Relaxed structures: LiBiS2

Biaxial strain was applied to LiBiS2 in the (0001) plane. Positive strain is tensile. Indices refer to the conventional cell of the ordered crystal (R-3m). On the cubic axes of the simpler crystal in which Li and Bi aren't told apart, (0001) is of the type {111}. The atoms and the rest of the lattice relaxed, so that the only stress is the imposed one.

LiBiS2 (R-3m), relaxed in r2SCAN (VASP):
{"group": "R-3m", "cell": {"a": 3.958, "c": 18.924}, "sites": [["Bi", "3b", 0, 0, 0.5], ["Li", "3a", 0, 0, 0], ["S", "6c", 0, 0, 0.2544]]}

LiBiS2 (R-3m), relaxed in LDA (GPAW):
{"group": "R-3m", "cell": {"a": 3.892, "c": 18.437}, "sites": [["Bi", "3b", 0, 0, 0.5], ["Li", "3a", 0, 0, 0], ["S", "6c", 0, 0, 0.2562]]}

LiBiS2 (R-3m), relaxed in r2SCAN+D4 (VASP):
{"group": "R-3m", "cell": {"a": 3.941, "c": 18.797}, "sites": [["Bi", "3b", 0, 0, 0.5], ["Li", "3a", 0, 0, 0], ["S", "6c", 0, 0, 0.255]]}

LiBiS2 (R-3m), -1.5% biaxial strain in the (0001) plane, relaxed in r2SCAN (VASP):
{"group": "R-3m", "cell": {"a": 3.898, "c": 19.129}, "sites": [["Bi", "3b", 0, 0, 0.5], ["Li", "3a", 0, 0, 0], ["S", "6c", 0, 0, 0.2548]]}

LiBiS2 (R-3m), -1.5% biaxial strain in the (0001) plane, relaxed in PBEsol (Quantum ESPRESSO):
{"group": "R-3m", "cell": {"a": 3.868, "c": 18.898}, "sites": [["Bi", "3b", 0, 0, 0.5], ["Li", "3a", 0, 0, 0], ["S", "6c", 0, 0, 0.2559]]}

LiBiS2 (R-3m), -1.5% biaxial strain in the (0001) plane, relaxed in LDA (GPAW):
{"group": "R-3m", "cell": {"a": 3.834, "c": 18.655}, "sites": [["Bi", "3b", 0, 0, 0.5], ["Li", "3a", 0, 0, 0], ["S", "6c", 0, 0, 0.2566]]}

LiBiS2 (R-3m), -1.5% biaxial strain in the (0001) plane, relaxed in r2SCAN+D4 (VASP):
{"group": "R-3m", "cell": {"a": 3.882, "c": 18.997}, "sites": [["Bi", "3b", 0, 0, 0.5], ["Li", "3a", 0, 0, 0], ["S", "6c", 0, 0, 0.2555]]}

LiBiS2 (R-3m), -0.75% biaxial strain in the (0001) plane, relaxed in r2SCAN (VASP):
{"group": "R-3m", "cell": {"a": 3.928, "c": 19.019}, "sites": [["Bi", "3b", 0, 0, 0.5], ["Li", "3a", 0, 0, 0], ["S", "6c", 0, 0, 0.2546]]}

LiBiS2 (R-3m), -0.75% biaxial strain in the (0001) plane, relaxed in PBEsol (Quantum ESPRESSO):
{"group": "R-3m", "cell": {"a": 3.898, "c": 18.792}, "sites": [["Bi", "3b", 0, 0, 0.5], ["Li", "3a", 0, 0, 0], ["S", "6c", 0, 0, 0.2557]]}

LiBiS2 (R-3m), -0.75% biaxial strain in the (0001) plane, relaxed in LDA (GPAW):
{"group": "R-3m", "cell": {"a": 3.863, "c": 18.547}, "sites": [["Bi", "3b", 0, 0, 0.5], ["Li", "3a", 0, 0, 0], ["S", "6c", 0, 0, 0.2564]]}

LiBiS2 (R-3m), -0.75% biaxial strain in the (0001) plane, relaxed in r2SCAN+D4 (VASP):
{"group": "R-3m", "cell": {"a": 3.912, "c": 18.901}, "sites": [["Bi", "3b", 0, 0, 0.5], ["Li", "3a", 0, 0, 0], ["S", "6c", 0, 0, 0.2552]]}

LiBiS2 (R-3m), +0.75% biaxial strain in the (0001) plane, relaxed in r2SCAN (VASP):
{"group": "R-3m", "cell": {"a": 3.987, "c": 18.824}, "sites": [["Bi", "3b", 0, 0, 0.5], ["Li", "3a", 0, 0, 0], ["S", "6c", 0, 0, 0.2541]]}

LiBiS2 (R-3m), +0.75% biaxial strain in the (0001) plane, relaxed in PBEsol (Quantum ESPRESSO):
{"group": "R-3m", "cell": {"a": 3.957, "c": 18.581}, "sites": [["Bi", "3b", 0, 0, 0.5], ["Li", "3a", 0, 0, 0], ["S", "6c", 0, 0, 0.2553]]}

LiBiS2 (R-3m), +0.75% biaxial strain in the (0001) plane, relaxed in LDA (GPAW):
{"group": "R-3m", "cell": {"a": 3.922, "c": 18.325}, "sites": [["Bi", "3b", 0, 0, 0.5], ["Li", "3a", 0, 0, 0], ["S", "6c", 0, 0, 0.256]]}

LiBiS2 (R-3m), +0.75% biaxial strain in the (0001) plane, relaxed in r2SCAN+D4 (VASP):
{"group": "R-3m", "cell": {"a": 3.971, "c": 18.693}, "sites": [["Bi", "3b", 0, 0, 0.5], ["Li", "3a", 0, 0, 0], ["S", "6c", 0, 0, 0.2548]]}

LiBiS2 (R-3m), +1.5% biaxial strain in the (0001) plane, relaxed in r2SCAN (VASP):
{"group": "R-3m", "cell": {"a": 4.017, "c": 18.729}, "sites": [["Bi", "3b", 0, 0, 0.5], ["Li", "3a", 0, 0, 0], ["S", "6c", 0, 0, 0.2539]]}

LiBiS2 (R-3m), +1.5% biaxial strain in the (0001) plane, relaxed in PBEsol (Quantum ESPRESSO):
{"group": "R-3m", "cell": {"a": 3.986, "c": 18.473}, "sites": [["Bi", "3b", 0, 0, 0.5], ["Li", "3a", 0, 0, 0], ["S", "6c", 0, 0, 0.2551]]}

LiBiS2 (R-3m), +1.5% biaxial strain in the (0001) plane, relaxed in LDA (GPAW):
{"group": "R-3m", "cell": {"a": 3.951, "c": 18.211}, "sites": [["Bi", "3b", 0, 0, 0.5], ["Li", "3a", 0, 0, 0], ["S", "6c", 0, 0, 0.2559]]}

LiBiS2 (R-3m), +1.5% biaxial strain in the (0001) plane, relaxed in r2SCAN+D4 (VASP):
{"group": "R-3m", "cell": {"a": 4.001, "c": 18.594}, "sites": [["Bi", "3b", 0, 0, 0.5], ["Li", "3a", 0, 0, 0], ["S", "6c", 0, 0, 0.2546]]}

LiBiS2 (R-3m), +1.5% biaxial strain in the (0001) plane, other dimensions held, relaxed in r2SCAN (VASP):
{"group": "R-3m", "cell": {"a": 4.017, "c": 18.922}, "sites": [["Bi", "3b", 0, 0, 0.5], ["Li", "3a", 0, 0, 0], ["S", "6c", 0, 0, 0.2533]]}

LiBiS2 (R-3m), +1.5% biaxial strain in the (0001) plane, other dimensions held, relaxed in PBEsol (Quantum ESPRESSO):
{"group": "R-3m", "cell": {"a": 3.986, "c": 18.688}, "sites": [["Bi", "3b", 0, 0, 0.5], ["Li", "3a", 0, 0, 0], ["S", "6c", 0, 0, 0.2544]]}

LiBiS2 (R-3m), +1.5% biaxial strain in the (0001) plane, other dimensions held, relaxed in LDA (GPAW):
{"group": "R-3m", "cell": {"a": 3.951, "c": 18.44}, "sites": [["Bi", "3b", 0, 0, 0.5], ["Li", "3a", 0, 0, 0], ["S", "6c", 0, 0, 0.2551]]}

LiBiS2 (R-3m), +1.5% biaxial strain in the (0001) plane, other dimensions held, relaxed in r2SCAN+D4 (VASP):
{"group": "R-3m", "cell": {"a": 4.001, "c": 18.798}, "sites": [["Bi", "3b", 0, 0, 0.5], ["Li", "3a", 0, 0, 0], ["S", "6c", 0, 0, 0.254]]}
